Relaxed structures: Ca5VO6

A uniaxial stress strained Ca5VO6 along [010]. Positive strain is tensile. Indices refer to the conventional cell of the ordered crystal (C2/m). On the cubic axes of the simpler crystal in which Ca and V aren't told apart, [010] is of the type <110>. The atoms and the rest of the lattice relaxed, so that the only stress is the imposed one.

Ca5VO6 (C2/m), spin-polarized, not the ground state, relaxed in AM05 (VASP):
{"group": "C2/m", "cell": {"a": 5.733, "b": 9.928, "c": 5.721, "beta": 109.48}, "sites": [["Ca", "2a", 0, 0, 0], ["Ca", "4g", 0, 0.3358, 0], ["Ca", "4h", 0, 0.1671, 0.5], ["O", "4i", 0.2383, 0.5, 0.2593], ["O", "8j", 0.2403, 0.3407, 0.7427], ["V", "2d", 0, 0.5, 0.5]]}

Ca5VO6 (C2/m), spin-polarized, not the ground state, relaxed in r2SCANh (our DFT code):
{"group": "C2/m", "cell": {"a": 5.76, "b": 9.976, "c": 5.751, "beta": 109.48}, "sites": [["Ca", "2a", 0, 0, 0], ["Ca", "4g", 0, 0.3355, 0], ["Ca", "4h", 0, 0.167, 0.5], ["O", "4i", 0.2406, 0.5, 0.2579], ["O", "8j", 0.2424, 0.3392, 0.7446], ["V", "2d", 0, 0.5, 0.5]]}

Ca5VO6 (C2/m), -2% uniaxial strain along [010], spin-polarized, not the ground state, relaxed in HSE06 (our DFT code):
{"group": "C2/m", "cell": {"a": 5.795, "b": 9.795, "c": 5.786, "beta": 109.35}, "sites": [["Ca", "2a", 0, 0, 0], ["Ca", "4g", 0, 0.3354, 0], ["Ca", "4h", 0, 0.1674, 0.5], ["O", "4i", 0.2407, 0.5, 0.2578], ["O", "8j", 0.2423, 0.3393, 0.7449], ["V", "2d", 0, 0.5, 0.5]]}

Ca5VO6 (C2/m), -2% uniaxial strain along [010], spin-polarized, not the ground state, relaxed in PBEsol (our DFT code):
{"group": "C2/m", "cell": {"a": 5.741, "b": 9.702, "c": 5.729, "beta": 109.28}, "sites": [["Ca", "2a", 0, 0, 0], ["Ca", "4g", 0, 0.335, 0], ["Ca", "4h", 0, 0.1675, 0.5], ["O", "4i", 0.238, 0.5, 0.2594], ["O", "8j", 0.24, 0.3409, 0.7426], ["V", "2d", 0, 0.5, 0.5]]}

Ca5VO6 (C2/m), -2% uniaxial strain along [010], spin-polarized, not the ground state, relaxed in r2SCAN (our DFT code):
{"group": "C2/m", "cell": {"a": 5.788, "b": 9.783, "c": 5.778, "beta": 109.3}, "sites": [["Ca", "2a", 0, 0, 0], ["Ca", "4g", 0, 0.3351, 0], ["Ca", "4h", 0, 0.1674, 0.5], ["O", "4i", 0.2402, 0.5, 0.2581], ["O", "8j", 0.2418, 0.3396, 0.7443], ["V", "2d", 0, 0.5, 0.5]]}

Ca5VO6 (C2/m), -2% uniaxial strain along [010], spin-polarized, not the ground state, relaxed in r2SCANh (our DFT code):
{"group": "C2/m", "cell": {"a": 5.784, "b": 9.776, "c": 5.775, "beta": 109.3}, "sites": [["Ca", "2a", 0, 0, 0], ["Ca", "4g", 0, 0.3351, 0], ["Ca", "4h", 0, 0.1674, 0.5], ["O", "4i", 0.2407, 0.5, 0.2578], ["O", "8j", 0.2422, 0.3393, 0.7447], ["V", "2d", 0, 0.5, 0.5]]}

Ca5VO6 (C2/m), -1% uniaxial strain along [010], spin-polarized, not the ground state, relaxed in HSE06 (our DFT code):
{"group": "C2/m", "cell": {"a": 5.783, "b": 9.895, "c": 5.774, "beta": 109.42}, "sites": [["Ca", "2a", 0, 0, 0], ["Ca", "4g", 0, 0.3356, 0], ["Ca", "4h", 0, 0.1672, 0.5], ["O", "4i", 0.2407, 0.5, 0.2579], ["O", "8j", 0.2424, 0.3392, 0.7449], ["V", "2d", 0, 0.5, 0.5]]}

Ca5VO6 (C2/m), -1% uniaxial strain along [010], spin-polarized, not the ground state, relaxed in PBEsol (our DFT code):
{"group": "C2/m", "cell": {"a": 5.729, "b": 9.801, "c": 5.718, "beta": 109.39}, "sites": [["Ca", "2a", 0, 0, 0], ["Ca", "4g", 0, 0.3353, 0], ["Ca", "4h", 0, 0.1672, 0.5], ["O", "4i", 0.2381, 0.5, 0.2595], ["O", "8j", 0.2401, 0.3408, 0.7425], ["V", "2d", 0, 0.5, 0.5]]}

Ca5VO6 (C2/m), -1% uniaxial strain along [010], spin-polarized, not the ground state, relaxed in r2SCAN (our DFT code):
{"group": "C2/m", "cell": {"a": 5.776, "b": 9.882, "c": 5.767, "beta": 109.4}, "sites": [["Ca", "2a", 0, 0, 0], ["Ca", "4g", 0, 0.3353, 0], ["Ca", "4h", 0, 0.1672, 0.5], ["O", "4i", 0.2402, 0.5, 0.2581], ["O", "8j", 0.2419, 0.3395, 0.7442], ["V", "2d", 0, 0.5, 0.5]]}

Ca5VO6 (C2/m), -1% uniaxial strain along [010], spin-polarized, not the ground state, relaxed in r2SCANh (our DFT code):
{"group": "C2/m", "cell": {"a": 5.772, "b": 9.876, "c": 5.763, "beta": 109.4}, "sites": [["Ca", "2a", 0, 0, 0], ["Ca", "4g", 0, 0.3353, 0], ["Ca", "4h", 0, 0.1672, 0.5], ["O", "4i", 0.2406, 0.5, 0.2579], ["O", "8j", 0.2423, 0.3393, 0.7446], ["V", "2d", 0, 0.5, 0.5]]}

Ca5VO6 (C2/m), +1% uniaxial strain along [010], spin-polarized, not the ground state, relaxed in HSE06 (our DFT code):
{"group": "C2/m", "cell": {"a": 5.759, "b": 10.095, "c": 5.75, "beta": 109.51}, "sites": [["Ca", "2a", 0, 0, 0], ["Ca", "4g", 0, 0.3361, 0], ["Ca", "4h", 0, 0.1668, 0.5], ["O", "4i", 0.2406, 0.5, 0.258], ["O", "8j", 0.2426, 0.3392, 0.7448], ["V", "2d", 0, 0.5, 0.5]]}

Ca5VO6 (C2/m), +1% uniaxial strain along [010], spin-polarized, not the ground state, relaxed in PBEsol (our DFT code):
{"group": "C2/m", "cell": {"a": 5.705, "b": 9.999, "c": 5.694, "beta": 109.57}, "sites": [["Ca", "2a", 0, 0, 0], ["Ca", "4g", 0, 0.3359, 0], ["Ca", "4h", 0, 0.1668, 0.5], ["O", "4i", 0.2381, 0.5, 0.2597], ["O", "8j", 0.2402, 0.3407, 0.7424], ["V", "2d", 0, 0.5, 0.5]]}

Ca5VO6 (C2/m), +1% uniaxial strain along [010], spin-polarized, not the ground state, relaxed in r2SCAN (our DFT code):
{"group": "C2/m", "cell": {"a": 5.752, "b": 10.082, "c": 5.743, "beta": 109.55}, "sites": [["Ca", "2a", 0, 0, 0], ["Ca", "4g", 0, 0.3358, 0], ["Ca", "4h", 0, 0.1668, 0.5], ["O", "4i", 0.2401, 0.5, 0.2583], ["O", "8j", 0.2421, 0.3395, 0.7442], ["V", "2d", 0, 0.5, 0.5]]}

Ca5VO6 (C2/m), +1% uniaxial strain along [010], spin-polarized, not the ground state, relaxed in r2SCANh (our DFT code):
{"group": "C2/m", "cell": {"a": 5.748, "b": 10.075, "c": 5.739, "beta": 109.55}, "sites": [["Ca", "2a", 0, 0, 0], ["Ca", "4g", 0, 0.3358, 0], ["Ca", "4h", 0, 0.1668, 0.5], ["O", "4i", 0.2406, 0.5, 0.258], ["O", "8j", 0.2425, 0.3392, 0.7446], ["V", "2d", 0, 0.5, 0.5]]}

Ca5VO6 (C2/m), +2% uniaxial strain along [010], spin-polarized, not the ground state, relaxed in HSE06 (our DFT code):
{"group": "C2/m", "cell": {"a": 5.747, "b": 10.195, "c": 5.737, "beta": 109.54}, "sites": [["Ca", "2a", 0, 0, 0], ["Ca", "4g", 0, 0.3364, 0], ["Ca", "4h", 0, 0.1666, 0.5], ["O", "4i", 0.2406, 0.5, 0.2581], ["O", "8j", 0.2426, 0.3391, 0.7448], ["V", "2d", 0, 0.5, 0.5]]}

Ca5VO6 (C2/m), +2% uniaxial strain along [010], spin-polarized, not the ground state, relaxed in PBEsol (our DFT code):
{"group": "C2/m", "cell": {"a": 5.693, "b": 10.098, "c": 5.682, "beta": 109.64}, "sites": [["Ca", "2a", 0, 0, 0], ["Ca", "4g", 0, 0.3362, 0], ["Ca", "4h", 0, 0.1665, 0.5], ["O", "4i", 0.2381, 0.5, 0.2597], ["O", "8j", 0.2402, 0.3407, 0.7423], ["V", "2d", 0, 0.5, 0.5]]}

Ca5VO6 (C2/m), +2% uniaxial strain along [010], spin-polarized, not the ground state, relaxed in r2SCAN (our DFT code):
{"group": "C2/m", "cell": {"a": 5.74, "b": 10.182, "c": 5.731, "beta": 109.6}, "sites": [["Ca", "2a", 0, 0, 0], ["Ca", "4g", 0, 0.336, 0], ["Ca", "4h", 0, 0.1665, 0.5], ["O", "4i", 0.2401, 0.5, 0.2584], ["O", "8j", 0.2421, 0.3394, 0.7441], ["V", "2d", 0, 0.5, 0.5]]}

Ca5VO6 (C2/m), +2% uniaxial strain along [010], spin-polarized, not the ground state, relaxed in AM05 (VASP):
{"group": "C2/m", "cell": {"a": 5.71, "b": 10.126, "c": 5.697, "beta": 109.6}, "sites": [["Ca", "2a", 0, 0, 0], ["Ca", "4g", 0, 0.3365, 0], ["Ca", "4h", 0, 0.1666, 0.5], ["O", "4i", 0.2383, 0.5, 0.2594], ["O", "8j", 0.2404, 0.3406, 0.7425], ["V", "2d", 0, 0.5, 0.5]]}

Ca5VO6 (C2/m), +2% uniaxial strain along [010], spin-polarized, not the ground state, relaxed in r2SCANh (our DFT code):
{"group": "C2/m", "cell": {"a": 5.736, "b": 10.175, "c": 5.727, "beta": 109.6}, "sites": [["Ca", "2a", 0, 0, 0], ["Ca", "4g", 0, 0.336, 0], ["Ca", "4h", 0, 0.1666, 0.5], ["O", "4i", 0.2405, 0.5, 0.2581], ["O", "8j", 0.2425, 0.3392, 0.7445], ["V", "2d", 0, 0.5, 0.5]]}

Ca5VO6 (C2/m), +2% uniaxial strain along [010], other dimensions held, spin-polarized, not the ground state, relaxed in HSE06 (our DFT code):
{"group": "C2/m", "cell": {"a": 5.771, "b": 10.195, "c": 5.762, "beta": 109.48}, "sites": [["Ca", "2a", 0, 0, 0], ["Ca", "4g", 0, 0.3365, 0], ["Ca", "4h", 0, 0.1667, 0.5], ["O", "4i", 0.2406, 0.5, 0.2581], ["O", "8j", 0.2426, 0.3392, 0.7448], ["V", "2d", 0, 0.5, 0.5]]}

Ca5VO6 (C2/m), +2% uniaxial strain along [010], other dimensions held, spin-polarized, not the ground state, relaxed in PBEsol (our DFT code):
{"group": "C2/m", "cell": {"a": 5.717, "b": 10.098, "c": 5.706, "beta": 109.49}, "sites": [["Ca", "2a", 0, 0, 0], ["Ca", "4g", 0, 0.3363, 0], ["Ca", "4h", 0, 0.1666, 0.5], ["O", "4i", 0.2382, 0.5, 0.2597], ["O", "8j", 0.2403, 0.3407, 0.7424], ["V", "2d", 0, 0.5, 0.5]]}

Ca5VO6 (C2/m), +2% uniaxial strain along [010], other dimensions held, spin-polarized, not the ground state, relaxed in r2SCAN (our DFT code):
{"group": "C2/m", "cell": {"a": 5.764, "b": 10.182, "c": 5.755, "beta": 109.48}, "sites": [["Ca", "2a", 0, 0, 0], ["Ca", "4g", 0, 0.3362, 0], ["Ca", "4h", 0, 0.1667, 0.5], ["O", "4i", 0.2401, 0.5, 0.2583], ["O", "8j", 0.2421, 0.3394, 0.7442], ["V", "2d", 0, 0.5, 0.5]]}

Ca5VO6 (C2/m), +2% uniaxial strain along [010], other dimensions held, spin-polarized, not the ground state, relaxed in r2SCANh (our DFT code):
{"group": "C2/m", "cell": {"a": 5.76, "b": 10.175, "c": 5.751, "beta": 109.48}, "sites": [["Ca", "2a", 0, 0, 0], ["Ca", "4g", 0, 0.3361, 0], ["Ca", "4h", 0, 0.1667, 0.5], ["O", "4i", 0.2406, 0.5, 0.258], ["O", "8j", 0.2426, 0.3392, 0.7446], ["V", "2d", 0, 0.5, 0.5]]}
